Relaxed structures: FePdNi2N

In FePdNi2N, one N atom in 6 was replaced by C or P. All runs used one cell of 30 atoms, in which the atoms and the lattice relaxed.

C substituting for N in FePdNi2N (P4/mmm), 1 in 6, spin-polarized, relaxed in PBEsol:
{"group": "C2/m", "cell": {"a": 10.672, "b": 7.512, "c": 8.465, "beta": 108.93}, "sites": [["C", "2b", 0, 0.5, 0], ["Fe", "4i", 0.0838, 0.5, 0.8318], ["Fe", "4i", 0.084, 0, 0.8346], ["Fe", "4i", 0.2495, 0.5, 0.4975], ["N", "2a", 0, 0, 0], ["N", "4i", 0.1647, 0, 0.6665], ["N", "4i", 0.1681, 0.5, 0.6638], ["Ni", "2c", 0, 0, 0.5], ["Ni", "2d", 0, 0.5, 0.5], ["Ni", "4g", 0, 0.2515, 0], ["Ni", "4i", 0.1653, 0.5, 0.166], ["Ni", "4i", 0.1665, 0, 0.167], ["Ni", "8j", 0.1683, 0.2502, 0.6679], ["Pd", "4e", 0.25, 0.25, 0], ["Pd", "8j", 0.0825, 0.2495, 0.3338]]}

P substituting for N in FePdNi2N (P4/mmm), 1 in 6, spin-polarized, relaxed in PBEsol:
30
Lattice="-3.7253 -3.7163 -3.7641 3.8243 -3.8765 3.8246 -3.8527 -0.0121 7.6652" pbc="T T T"
Ni -1.887 -3.714 -1.771
Fe 0.046 -3.827 0.063
Fe -3.622 -3.687 0.115
Pd -1.709 -5.752 0.196
Pd -1.687 -1.753 0.262
P -0.331 -0.363 1.674
Ni -5.647 -3.755 1.862
N 0.019 -4.025 1.978
Ni 1.961 -3.967 1.954
Ni -1.854 -3.847 1.983
N -3.756 -3.726 1.978
Ni 0.203 -5.835 2.08
Ni 0.319 -2.225 2.153
Pd -1.858 -1.85 3.72
Fe 0.001 -3.894 3.898
Fe -3.819 -3.723 3.874
Pd -1.9 -5.607 3.973
Ni -3.881 -5.642 5.749
Ni -3.861 -1.876 5.73
Ni -0.12 -1.894 5.742
Ni 0.021 -5.715 5.771
N -3.886 -3.77 5.804
N -0.217 -3.83 5.752
Ni -2.035 -3.677 5.766
Ni 1.611 -3.621 5.951
Fe -3.49 -7.361 7.48
Pd -1.827 -5.638 7.605
Fe -0.096 -3.726 7.642
Pd -2.037 -1.865 7.69
N -0.022 -3.864 9.469
